Trigonal Al4Ti3O12 from first principles

Al4Ti3O12 was built from La4Ti3O12 (R-3) by replacing La by Al.

Method
HSE06: hybrid DFT (VASP), gave the structure
r2SCAN: meta-GGA DFT (VASP), relaxed for itself
PBEsol+U: plane-wave DFT (VASP; U = 4.2 eV on Ti d), at the HSE06 geometry
MACE-MPA-0: machine-learned potential, relaxed for itself

Computing times, on virtual CPUs of a shared Intel Xeon server
Method | k-points | One run
HSE06 (VASP) | 3×3×3 | 12 min on 16 CPUs
r2SCAN (VASP) | 5×5×5 | 4.1 min on 2 CPUs
PBEsol+U (VASP) | 5×5×5 | 5.1 min on 1 CPU
LAK (VASP) | 5×5×5 | 11 min on 1 CPU
TM (VASP) | 5×5×5 | 1.9 min on 8 CPUs
DD-RSH-CAM (VASP) | 3×3×3 | 7.3 min on 16 CPUs
MACE-MPA-0 | n/a | 1.3 s on 1 CPU
One run is the wall time to compute the 19-atom cell from scratch, at fixed geometry with those k-points, plus any analysis of its bands, orbitals and charges, which differs between methods. One run of DD-RSH-CAM (VASP) leaves out the run for its permittivity. Semilocal runs correct the energies, forces and stresses of HSE06 (VASP) for a coarse k-mesh, and a single run's time leaves them out.

The HSE06 k-mesh is coarse, which can put its gap about 0.05 eV off.

Structure
{"space_group": "R-3 (No. 148, hexagonal axes)", "abc_angstrom": [4.837, 4.837, 26.091], "angles": [90, 90, 120], "sites": [["O", "18f", 0.0003, 0.3373, 0.2895], ["O", "18f", 0.3631, 0.0301, 0.1256], ["Ti", "3a", 0, 0, 0], ["Ti", "6c", 0, 0, 0.4159], ["Al", "6c", 0, 0, 0.1563], ["Al", "6c", 0, 0, 0.2569]]}

Ti has 6 O at 1.89 to 2.03 Å; Al has 6 O at 1.84 to 1.99 Å.

Properties
Property | Method and value
Band gap (eV) | HSE06 gives 4.27, r2SCAN gives 3.05, PBEsol+U gives 3.20
Formation energy (eV/atom) | HSE06 gives −3.151, r2SCAN gives −3.308, MACE-MPA-0 gives −3.105
Volume per atom (Å³) | HSE06 gives 9.27, r2SCAN gives 9.34, MACE-MPA-0 gives 9.64
Bulk modulus (GPa) | MACE-MPA-0 gives 222
Harmonic-mean hole mass (m_e) | r2SCAN gives 1.06

In HSE06 the gap is indirect; the valence edge is mainly O p. The hybrid DD-RSH-CAM in the program VASP disagrees on the band gap, giving 5.54 eV.

Stability
At 0 K, MACE-MPA-0 finds no imaginary vibration in a supercell of 76 atoms.